Relaxed structures: GaAl2As2Sb

One point defect at a time was put into GaAl2As2Sb: Ga-on-Al antisite (next to 1 As and 3 Sb); As vacancy (next to 1 Al and 3 Ga); Al-on-Sb antisite. The perfect cell has 24 atoms. Its lattice was held, and the atoms relaxed.

A neutral Ga-on-Al antisite (next to 1 As and 3 Sb) in GaAl2As2Sb (P3m1), 24-atom cell, relaxed in r2SCAN (VASP):
{"group": "P3m1", "cell": {"a": 8.263, "c": 10.149}, "sites": [["Al", "1b", "1/3", "2/3", 0.318], ["Al", "3d", 0.0007, 0.5004, 0.6825], ["Al", "3d", 0.3331, 0.1665, 0.3191], ["As", "1a", 0, 0, 0.9217], ["As", "1c", "2/3", "1/3", 0.2444], ["As", "3d", 0.0001, 0.5001, 0.9241], ["As", "3d", 0.1665, 0.3329, 0.2436], ["Ga", "1a", 0, 0, 0.6794], ["Ga", "1c", "2/3", "1/3", 0.001], ["Ga", "3d", 0.1662, 0.3325, 0.0003], ["Sb", "1b", "1/3", "2/3", 0.5808], ["Sb", "3d", 0.3336, 0.1668, 0.5819]]}

A neutral Ga-on-Al antisite (next to 1 As and 3 Sb) in GaAl2As2Sb (P3m1), 24-atom cell, relaxed in LDA (VASP):
{"group": "P3m1", "cell": {"a": 8.195, "c": 10.074}, "sites": [["Al", "1b", "1/3", "2/3", 0.3167], ["Al", "3d", 0.0009, 0.5004, 0.6839], ["Al", "3d", 0.333, 0.1665, 0.3186], ["As", "1a", 0, 0, 0.9218], ["As", "1c", "2/3", "1/3", 0.2437], ["As", "3d", 0.0002, 0.5001, 0.9258], ["As", "3d", 0.1663, 0.3327, 0.2426], ["Ga", "1a", 0, 0, 0.6804], ["Ga", "1c", "2/3", "1/3", 0.0007], ["Ga", "3d", 0.1661, 0.3322, 0.9997], ["Sb", "1b", "1/3", "2/3", 0.5797], ["Sb", "3d", 0.333, 0.1665, 0.5817]]}

A neutral As vacancy (next to 1 Al and 3 Ga) in GaAl2As2Sb (P3m1), 24-atom cell, relaxed in r2SCAN (VASP):
{"group": "P3m1", "cell": {"a": 8.263, "c": 10.149}, "sites": [["Al", "1b", "1/3", "2/3", 0.7756], ["Al", "1c", "2/3", "1/3", 0.3029], ["Al", "3d", 0.1704, 0.3409, 0.3214], ["Al", "3d", 0.3274, 0.1637, 0.677], ["As", "1a", 0, 0, 0.2537], ["As", "3d", 0.0055, 0.5028, 0.2314], ["As", "3d", 0.3305, 0.1653, 0.9193], ["Ga", "1a", 0, 0, 0.0036], ["Ga", "3d", 0.0115, 0.5057, 0.981], ["Sb", "1c", "2/3", "1/3", 0.5734], ["Sb", "3d", 0.1814, 0.3628, 0.5919]]}

A neutral As vacancy (next to 1 Al and 3 Ga) in GaAl2As2Sb (P3m1), 24-atom cell, relaxed in LDA (VASP):
{"group": "P3m1", "cell": {"a": 8.195, "c": 10.074}, "sites": [["Al", "1a", 0, 0, 0.8116], ["Al", "1b", "1/3", "2/3", 0.2999], ["Al", "3d", 0.3246, 0.1623, 0.3203], ["Al", "3d", 0.5046, 0.0093, 0.6755], ["As", "1c", "2/3", "1/3", 0.2536], ["As", "3d", 0.1639, 0.3278, 0.2273], ["As", "3d", 0.5009, 0.0018, 0.9186], ["Ga", "1c", "2/3", "1/3", 0.0021], ["Ga", "3d", 0.1585, 0.3171, 0.9783], ["Sb", "1b", "1/3", "2/3", 0.5696], ["Sb", "3d", 0.288, 0.144, 0.5928]]}

A neutral Al-on-Sb antisite in GaAl2As2Sb (P3m1), 24-atom cell, relaxed in r2SCAN (VASP):
{"group": "P3m1", "cell": {"a": 8.263, "c": 10.149}, "sites": [["Al", "1a", 0, 0, 0.3185], ["Al", "1a", 0, 0, 0.5662], ["Al", "1c", "2/3", "1/3", 0.6792], ["Al", "3d", 0.1606, 0.3213, 0.688], ["Al", "3d", 0.5007, 0.0013, 0.3166], ["As", "1b", "1/3", "2/3", 0.2459], ["As", "1c", "2/3", "1/3", 0.9198], ["As", "3d", 0.1671, 0.3342, 0.927], ["As", "3d", 0.3341, 0.1671, 0.2421], ["Ga", "1b", "1/3", "2/3", 0.0041], ["Ga", "3d", 0.3362, 0.1681, 0.001], ["Sb", "3d", 0.0025, 0.5013, 0.5807]]}

A neutral Al-on-Sb antisite in GaAl2As2Sb (P3m1), 24-atom cell, relaxed in LDA (VASP):
{"group": "P3m1", "cell": {"a": 8.195, "c": 10.074}, "sites": [["Al", "1a", 0, 0, 0.3163], ["Al", "1a", 0, 0, 0.5643], ["Al", "1c", "2/3", "1/3", 0.6783], ["Al", "3d", 0.1587, 0.3175, 0.688], ["Al", "3d", 0.5005, 0.0011, 0.3174], ["As", "1b", "1/3", "2/3", 0.2454], ["As", "1c", "2/3", "1/3", 0.92], ["As", "3d", 0.167, 0.334, 0.9282], ["As", "3d", 0.3344, 0.1672, 0.2417], ["Ga", "1b", "1/3", "2/3", 0.0038], ["Ga", "3d", 0.3364, 0.1682, 0.0008], ["Sb", "3d", 0.0045, 0.5023, 0.5813]]}
